Relaxed structures: RuCo2PtAl4

One point defect at a time was put into RuCo2PtAl4: Co vacancy; Al-on-Pt antisite; Ru-on-Pt antisite. The perfect cell has 32 atoms. Its lattice was held, and the atoms relaxed.

RuCo2PtAl4 (R-3m), relaxed in r2SCAN:
{"group": "R-3m", "cell": {"a": 4.138, "c": 20.303}, "sites": [["Al", "6c", 0, 0, 0.1276], ["Al", "6c", 0, 0, 0.3779], ["Co", "6c", 0, 0, 0.2517], ["Pt", "3a", 0, 0, 0], ["Ru", "3b", 0, 0, 0.5]]}

RuCo2PtAl4 (R-3m), relaxed in r2SCAN+rVV10:
{"group": "R-3m", "cell": {"a": 4.131, "c": 20.265}, "sites": [["Al", "6c", 0, 0, 0.1275], ["Al", "6c", 0, 0, 0.3778], ["Co", "6c", 0, 0, 0.2517], ["Pt", "3a", 0, 0, 0], ["Ru", "3b", 0, 0, 0.5]]}

A neutral Co vacancy in RuCo2PtAl4 (R-3m), 32-atom cell, relaxed in r2SCAN:
{"group": "R3m", "cell": {"a": 8.276, "c": 20.303}, "sites": [["Al", "3a", 0, 0, 0.1313], ["Al", "3a", 0, 0, 0.3764], ["Al", "3a", 0, 0, 0.6227], ["Al", "3a", 0, 0, 0.873], ["Al", "9b", 0, 0.5, 0.3774], ["Al", "9b", 0.0006, 0.5003, 0.1273], ["Al", "9b", 0.0054, 0.5027, 0.8733], ["Al", "9b", 0.1713, 0.3426, 0.9545], ["Co", "3a", 0, 0, 0.7483], ["Co", "9b", 0.0003, 0.5001, 0.7481], ["Co", "9b", 0.1672, 0.3344, 0.5846], ["Pt", "3a", 0, 0, 0], ["Pt", "9b", 0.1681, 0.3362, 0.3344], ["Ru", "3a", 0, 0, 0.5003], ["Ru", "9b", 0.0038, 0.5019, 0.4991]]}

A neutral Co vacancy in RuCo2PtAl4 (R-3m), 32-atom cell, relaxed in PBEsol:
{"group": "R3m", "cell": {"a": 8.266, "c": 20.278}, "sites": [["Al", "3a", 0, 0, 0.1309], ["Al", "3a", 0, 0, 0.3764], ["Al", "3a", 0, 0, 0.6226], ["Al", "3a", 0, 0, 0.8732], ["Al", "9b", 0.0009, 0.5005, 0.1274], ["Al", "9b", 0.005, 0.5025, 0.8733], ["Al", "9b", 0.1669, 0.3338, 0.7106], ["Al", "9b", 0.1711, 0.3422, 0.9546], ["Co", "3a", 0, 0, 0.7484], ["Co", "9b", 0.0002, 0.5001, 0.748], ["Co", "9b", 0.1671, 0.3342, 0.5848], ["Pt", "3a", 0, 0, 0], ["Pt", "9b", 0.1681, 0.3363, 0.3344], ["Ru", "3a", 0, 0, 0.5003], ["Ru", "9b", 0.0036, 0.5018, 0.4991]]}

A neutral Co vacancy in RuCo2PtAl4 (R-3m), 32-atom cell, relaxed in r2SCAN+rVV10:
{"group": "R3m", "cell": {"a": 8.261, "c": 20.265}, "sites": [["Al", "3a", 0, 0, 0.1269], ["Al", "3a", 0, 0, 0.3773], ["Al", "3a", 0, 0, 0.6237], ["Al", "3a", 0, 0, 0.8687], ["Al", "9b", 0.0001, 0.5001, 0.6227], ["Al", "9b", 0.0094, 0.5047, 0.3788], ["Al", "9b", 0.167, 0.334, 0.206], ["Al", "9b", 0.1695, 0.3389, 0.46], ["Co", "3a", 0, 0, 0.2517], ["Co", "9b", 0.001, 0.5005, 0.7487], ["Co", "9b", 0.1668, 0.3336, 0.5852], ["Pt", "3a", 0, 0, 0], ["Pt", "9b", 0.003, 0.5015, 0.9989], ["Ru", "3a", 0, 0, 0.4998], ["Ru", "9b", 0.1686, 0.3372, 0.8343]]}

A neutral Al-on-Pt antisite in RuCo2PtAl4 (R-3m), 32-atom cell, relaxed in r2SCAN:
{"group": "R-3m", "cell": {"a": 8.276, "c": 20.303}, "sites": [["Al", "3a", 0, 0, 0], ["Al", "6c", 0, 0, 0.1282], ["Al", "6c", 0, 0, 0.3785], ["Al", "18h", 0.0016, 0.5008, 0.1278], ["Al", "18h", 0.0018, 0.5009, 0.3779], ["Co", "6c", 0, 0, 0.2516], ["Co", "18h", 0.0035, 0.5018, 0.7475], ["Pt", "9e", 0, 0.5, 0], ["Ru", "3b", 0, 0, 0.5], ["Ru", "9d", 0, 0.5, 0.5]]}

A neutral Al-on-Pt antisite in RuCo2PtAl4 (R-3m), 32-atom cell, relaxed in PBEsol:
{"group": "R-3m", "cell": {"a": 8.266, "c": 20.278}, "sites": [["Al", "3a", 0, 0, 0], ["Al", "6c", 0, 0, 0.1283], ["Al", "6c", 0, 0, 0.3784], ["Al", "18h", 0.0016, 0.5008, 0.1278], ["Al", "18h", 0.0023, 0.5012, 0.378], ["Co", "6c", 0, 0, 0.2517], ["Co", "18h", 0.0039, 0.502, 0.7474], ["Pt", "9e", 0, 0.5, 0], ["Ru", "3b", 0, 0, 0.5], ["Ru", "9d", 0, 0.5, 0.5]]}

A neutral Al-on-Pt antisite in RuCo2PtAl4 (R-3m), 32-atom cell, relaxed in r2SCAN+rVV10:
{"group": "R-3m", "cell": {"a": 8.261, "c": 20.265}, "sites": [["Al", "3a", 0, 0, 0], ["Al", "6c", 0, 0, 0.1281], ["Al", "6c", 0, 0, 0.3784], ["Al", "18h", 0.0016, 0.5008, 0.1278], ["Al", "18h", 0.0017, 0.5009, 0.3779], ["Co", "6c", 0, 0, 0.2516], ["Co", "18h", 0.0034, 0.5017, 0.7476], ["Pt", "9e", 0, 0.5, 0], ["Ru", "3b", 0, 0, 0.5], ["Ru", "9d", 0, 0.5, 0.5]]}

A neutral Ru-on-Pt antisite in RuCo2PtAl4 (R-3m), 32-atom cell, relaxed in r2SCAN:
{"group": "R-3m", "cell": {"a": 8.276, "c": 20.303}, "sites": [["Al", "6c", 0, 0, 0.125], ["Al", "6c", 0, 0, 0.3778], ["Al", "18h", 0.0001, 0.5, 0.8725], ["Al", "18h", 0.0071, 0.5035, 0.6232], ["Co", "6c", 0, 0, 0.2519], ["Co", "18h", 0.0023, 0.5011, 0.2511], ["Pt", "9e", 0, 0.5, 0], ["Ru", "3a", 0, 0, 0], ["Ru", "3b", 0, 0, 0.5], ["Ru", "9d", 0, 0.5, 0.5]]}

A neutral Ru-on-Pt antisite in RuCo2PtAl4 (R-3m), 32-atom cell, relaxed in PBEsol:
{"group": "R-3m", "cell": {"a": 8.266, "c": 20.278}, "sites": [["Al", "6c", 0, 0, 0.125], ["Al", "6c", 0, 0, 0.3777], ["Al", "18h", 0.0002, 0.5001, 0.8725], ["Al", "18h", 0.0069, 0.5035, 0.6232], ["Co", "6c", 0, 0, 0.252], ["Co", "18h", 0.0023, 0.5012, 0.2512], ["Pt", "9e", 0, 0.5, 0], ["Ru", "3a", 0, 0, 0], ["Ru", "3b", 0, 0, 0.5], ["Ru", "9d", 0, 0.5, 0.5]]}

A neutral Ru-on-Pt antisite in RuCo2PtAl4 (R-3m), 32-atom cell, relaxed in r2SCAN+rVV10:
{"group": "R-3m", "cell": {"a": 8.261, "c": 20.265}, "sites": [["Al", "6c", 0, 0, 0.125], ["Al", "6c", 0, 0, 0.3778], ["Al", "18h", 0.0001, 0.5, 0.8725], ["Al", "18h", 0.007, 0.5035, 0.6232], ["Co", "6c", 0, 0, 0.2519], ["Co", "18h", 0.0023, 0.5011, 0.2511], ["Pt", "9e", 0, 0.5, 0], ["Ru", "3a", 0, 0, 0], ["Ru", "3b", 0, 0, 0.5], ["Ru", "9d", 0, 0.5, 0.5]]}
